Mg6CdZnSe8 (P4/mmm)

Mg6CdZnSe8 was modelled from Mg6CdZnS8 (P4/mmm; itself made from Mg3ZnO4 by substitution) by replacing S by Se.

We optimised the atoms and lattice with plane-wave r2SCAN in our DFT code, keeping the symmetry. For comparison we relaxed it with the hybrid HSE06 (our DFT code), PBEsol (our DFT code) and the machine-learned potential MACE-MPA-0.

Computing times, on virtual CPUs of a shared AMD EPYC server
Method | k-points | One run
r2SCAN (our DFT code) | 7×7×3 | 94 s on 1 CPU
r2SCAN (VASP) | 7×7×3 | not given
PBEsol (our DFT code) | 7×7×3 | 71 s on 1 CPU
r2SCAN+D4 (our DFT code) | 7×7×3 | 80 s on 1 CPU
TASK (VASP) | 7×7×3 | not given
HSE06 (our DFT code) | 7×7×3 | 65 s on 12 CPUs
MACE-MPA-0 | n/a | under 1 s on 1 CPU
One run is the wall time to compute the 16-atom cell from scratch, at fixed geometry with those k-points, plus any analysis of its bands, orbitals and charges, which differs between methods.

The density of states is a broadened average over interpolated bands, and can be 20% or more from the value at the Fermi level itself.

Tetragonal, P4/mmm (No. 123), with a = 5.495 Å, c = 10.948 Å
Mg 1c (1/2, 1/2, 0), 4i (0, 1/2, 0.2466), 1d (1/2, 1/2, 1/2)
Se 2g (0, 0, 0.2386), 2h (1/2, 1/2, 0.2510), 2f (0, 1/2, 0), 2e (0, 1/2, 1/2)
Zn 1a (0, 0, 0)
Cd 1b (0, 0, 1/2)

Property | Method and value
Band gap (eV) | r2SCAN gives 0.06, HSE06 gives 0.40, PBEsol gives 0.00
Formation energy (eV/atom) | r2SCAN gives −1.234, HSE06 gives −1.188, PBEsol gives −1.048, MACE-MPA-0 gives −1.040
Volume per atom (Å³) | r2SCAN gives 20.66, HSE06 gives 20.62, PBEsol gives 20.32, MACE-MPA-0 gives 21.11
Bulk modulus (GPa) | MACE-MPA-0 gives 64
Density of states within 0.4 eV of E_F (states/eV per atom) | PBEsol gives 0.15
Highest phonon at Γ (cm⁻¹) | PBEsol gives 233, MACE-MPA-0 gives 243

TASK in the program VASP disagrees on the band gap, giving 0.71 eV.

At 0 K, PBEsol finds it unstable, with imaginary vibration at the zone centre (down to 42i cm⁻¹).